Hf6ZrNbN8 (P3m1)

The starting structure is that of HfN (P6_3/mmc), with 1/8 of the Hf replaced by Nb and 1/8 of the Hf replaced by Zr in one ordered arrangement.

How was it computed?
r2SCAN: meta-GGA DFT (VASP), gave the structure
PET-OMAD-S: machine-learned potential, relaxed for itself
HSE06: hybrid DFT (VASP), at the r2SCAN geometry

Computing times, on virtual CPUs of a shared Intel Xeon server
Method | k-points | One run
r2SCAN (VASP) | 11×11×2 | not given
OFR2 (VASP) | 11×11×2 | not given
r2SCAN+rVV10 (VASP) | 11×11×2 | not given
HSE06 (VASP) | 10×10×2 | not given
PET-OMAD-S | n/a | under 1 s on 1 CPU
PBEsol+DMFT (w2dynamics) | 12×12×2 | 12 min on 8 CPUs
One run is the wall time to compute the 16-atom cell from scratch, at fixed geometry with those k-points, plus any analysis of its bands, orbitals and charges, which differs between methods. HSE06 (VASP) takes its exact exchange from every second k-point along each axis. DMFT's k-points and times are for primitive cells, which can have fewer atoms, and one run covers its bands and all the iterations of its loop.

HSE06 tends to make a metal's bands too wide and its moments too large, so a GGA is often nearer to measurement. The density of states is a broadened average over interpolated bands, and can be 20% or more from the value at the Fermi level itself. The k-mesh alone can make changes of about 3% in the density of states, so its trend here is hardly resolved.

What does the calculation predict?
Property | Method and value
Formation energy (eV/atom) | r2SCAN gives −1.874, PET-OMAD-S gives −1.836
Bulk modulus (GPa) | PET-OMAD-S gives 251
Density of states within 0.4 eV of E_F (states/eV per atom) | r2SCAN gives 0.25, HSE06 gives 0.19

What is known of its stability?
At 0 K, PET-OMAD-S finds no imaginary vibration in a supercell of 64 atoms.

Where are the atoms?
data_Hf6ZrNbN8
_symmetry_space_group_name_H-M 'P3m1'
_symmetry_Int_Tables_number 156
_cell_length_a 3.119
_cell_length_b 3.119
_cell_length_c 21.776
_cell_angle_alpha 90
_cell_angle_beta 90
_cell_angle_gamma 120
loop_
_atom_site_label
_atom_site_fract_x
_atom_site_fract_y
_atom_site_fract_z
N1 0 0 0.0021
N2 0 0 0.1245
N3 0 0 0.2506
N4 0 0 0.3746
N5 0 0 0.4996
N6 0 0 0.6238
N7 0 0 0.7482
N8 0 0 0.8766
Zr1 0.3333 0.6667 0.8128
Nb1 0.3333 0.6667 0.0632
Hf1 0.6667 0.3333 0.1895
Hf2 0.6667 0.3333 0.4376
Hf3 0.3333 0.6667 0.3121
Hf4 0.6667 0.3333 0.6861
Hf5 0.3333 0.6667 0.5619
Hf6 0.6667 0.3333 0.9367